Tetragonal Zr8CuAgGa2 from first principles

This crystal was derived from Zr4CuGa (I422) by replacing 50% of the Cu by Ag in an ordered pattern.

r2SCAN: meta-GGA DFT, gave the structure
HSE06: hybrid DFT, relaxed for itself
PBEsol: plane-wave DFT, relaxed for itself
PET-OMat-S: machine-learned potential, relaxed for itself

Computing times, on virtual CPUs of a shared Intel Xeon server
Method | k-points | One run
r2SCAN | 7×5×5 | 3.1 min on 2 CPUs
PBEsol | 7×5×5 | 2.2 min on 1 CPU
r2SCAN (second run) | 7×5×5 | 2.4 min on 2 CPUs
HSE06 | 7×5×5 | 2.5 min on 16 CPUs
HISS | 7×5×5 | 3.5 min on 16 CPUs
PET-OMat-S | n/a | under 1 s on 1 CPU
One run is the wall time to compute the 12-atom cell from scratch, at fixed geometry with those k-points, plus any analysis of its bands, orbitals and charges, which differs between methods.

HSE06 tends to make a metal's bands too wide and its moments too large, so a GGA is often nearer to measurement. The density of states is a broadened average over interpolated bands, and can be 20% or more from the value at the Fermi level itself.

data_Zr8CuAgGa2
_symmetry_space_group_name_H-M 'P422'
_symmetry_Int_Tables_number 89
_cell_length_a 6.877
_cell_length_b 6.877
_cell_length_c 5.129
_cell_angle_alpha 90
_cell_angle_beta 90
_cell_angle_gamma 90
loop_
_atom_site_label
_atom_site_fract_x
_atom_site_fract_y
_atom_site_fract_z
Ag1 0 0 0
Cu1 0.5 0.5 0.5
Ga1 0 0 0.5
Ga2 0.5 0.5 0
Zr1 0.1574 0.3507 0.2562

At 0 K, r2SCAN finds no imaginary vibration at the zone centre.

Property | r2SCAN | HSE06 | PBEsol | PET-OMat-S
Formation energy (eV/atom) | −0.282 | −0.246 | −0.282 | −0.241
Volume per atom (Å³) | 20.21 | 20.27 | 19.54 | 20.43
Bulk modulus (GPa) | n/a | n/a | 116 | 96
Density of states within 0.4 eV of E_F (states/eV per atom) | 1.04 | 0.75 | 1.09 | n/a
Shear modulus (GPa) | n/a | n/a | 35 | 26
Debye temperature from elasticity (K) | n/a | n/a | 270 | 237

It has no band gap in r2SCAN, and the states at the Fermi level are mainly Zr d. It has none in HSE06 or HISS either.